Relaxed structures: ZrWTi2C4

In ZrWTi2C4, every C atom was replaced by Si or Ge. Each began in the structure of ZrWTi2C4, and the atoms and the lattice relaxed within its symmetry.

ZrWTi2C4 (I-4m2), relaxed in r2SCAN:
{"group": "I-4m2", "cell": {"a": 4.429, "c": 8.838}, "sites": [["C", "4e", 0, 0, 0.2443], ["C", "4f", 0, 0.5, 0.0004], ["Ti", "2a", 0, 0, 0], ["Ti", "2c", 0, 0.5, 0.25], ["W", "2d", 0, 0.5, 0.75], ["Zr", "2b", 0, 0, 0.5]]}

ZrWTi2Si4 (I-4m2), unstable to distortion according to a learned potential, relaxed in r2SCAN:
{"group": "I-4m2", "cell": {"a": 5.136, "c": 10.246}, "sites": [["Si", "4e", 0, 0, 0.244], ["Si", "4f", 0, 0.5, 0.0001], ["Ti", "2a", 0, 0, 0], ["Ti", "2c", 0, 0.5, 0.25], ["W", "2d", 0, 0.5, 0.75], ["Zr", "2b", 0, 0, 0.5]]}

ZrWTi2Ge4 (I-4m2), relaxed in r2SCAN:
{"group": "I-4m2", "cell": {"a": 5.231, "c": 10.433}, "sites": [["Ge", "4e", 0, 0, 0.2442], ["Ge", "4f", 0, 0.5, 0.0012], ["Ti", "2a", 0, 0, 0], ["Ti", "2c", 0, 0.5, 0.25], ["W", "2d", 0, 0.5, 0.75], ["Zr", "2b", 0, 0, 0.5]]}
